Computed properties of SnTe2O6 (Pa-3)

This crystal was modelled from SnSe2O6 (Pa-3) by replacing Se by Te.

Structure relaxed by PBE in the program GPAW. Also run on that structure: the hybrid B3LYP (VASP) and mBJ (VASP). Relaxed separately: the machine-learned potential SevenNet-l3i5.

Computing times, on virtual CPUs of a shared server
Method | k-points | One run
PBE (GPAW) | 3×3×3 | 5.5 min on 12 CPUs
mBJ (VASP) | 3×3×3 | not given
B3LYP (VASP) | 1×1×1 | not given
SevenNet-l3i5 | n/a | 1.5 s on 1 CPU
One run is the wall time to compute the 36-atom cell from scratch, at fixed geometry with those k-points, plus any analysis of its bands, orbitals and charges, which differs between methods.

Spin-orbit coupling is left out of the properties listed below, though the crystal holds Te.

data_SnTe2O6
_symmetry_space_group_name_H-M 'Pa-3'
_symmetry_Int_Tables_number 205
_cell_length_a 8.625
_cell_length_b 8.625
_cell_length_c 8.625
_cell_angle_alpha 90
_cell_angle_beta 90
_cell_angle_gamma 90
loop_
_atom_site_label
_atom_site_fract_x
_atom_site_fract_y
_atom_site_fract_z
O1 0.2347 0.4622 0.4629
Te1 0.3202 0.3202 0.3202
Sn1 0 0 0

Sn has 6 O at 2.07 Å; Te has 3 O at 1.89 Å.

Property | Method and value
Band gap (eV) | PBE gives 3.29, B3LYP gives 5.26, mBJ gives 4.79
Formation energy (eV/atom) | PBE gives −1.237, SevenNet-l3i5 gives −1.209
Volume per atom (Å³) | PBE gives 17.82, SevenNet-l3i5 gives 18.16
Harmonic-mean electron mass (m_e) | PBE gives 0.497

In PBE the gap is nearly direct; the valence edge is mainly O p.

At 0 K, SevenNet-l3i5 finds it unstable, with imaginary vibration at the zone centre (down to 41i cm⁻¹).